Computed properties of Li3Hf2Ir3B (R3m)

Li3Hf2Ir3B was modelled from Li3Zr2Ir3B (R3m; itself made from Zr2Ir6B by substitution) by replacing Zr by Hf.

Method
VASP relaxed the cell in PBEsol, with PBE PAW potentials (Li_sv, B, Hf_pv, Ir), a 520 eV cutoff, Gaussian smearing of 0.1 eV. A copy was also relaxed with the machine-learned potential PET-OMat-S.

Computing times, on virtual CPUs of a shared server
Method | k-points | One run
PBEsol (VASP) | 7×7×7 | not given
TPSS (Quantum ESPRESSO) | 7×7×7 | 9.3 min on 4 CPUs
PET-OMat-S | n/a | under 1 s on 1 CPU
One run is the wall time to compute the 9-atom cell from scratch, at fixed geometry with those k-points, plus any analysis of its bands, orbitals and charges, which differs between methods.

The density of states is a broadened average over interpolated bands, and can be 20% or more from the value at the Fermi level itself.

Structure
The crystal is trigonal (R3m). Its primitive cell in extended XYZ format, in Å:
9
Lattice="4.394 1.6332 -2.8287 4.394 1.6332 2.8287 4.394 -3.2663 0" pbc="T T T"
Li 5.438 0.679 1.175
Li 5.438 0.679 -1.175
Li 5.438 -1.357 0
B 0.278 0 0
Hf 2.877 0 0
Hf 10.005 0 0
Ir 7.752 -0.801 1.388
Ir 7.752 1.602 0
Ir 7.752 -0.801 -1.388

Properties
Formation energy (eV/atom): PBEsol gives −0.396, PET-OMat-S gives −0.460
Volume per atom (Å³): PBEsol gives 13.53, PET-OMat-S gives 13.94
Bulk modulus (GPa): PET-OMat-S gives 147
Density of states at E_F (states/eV per atom): PBEsol gives 0.64

It has no band gap in PBEsol.

Stability
At 0 K, PET-OMat-S finds no imaginary vibration in a supercell of 72 atoms.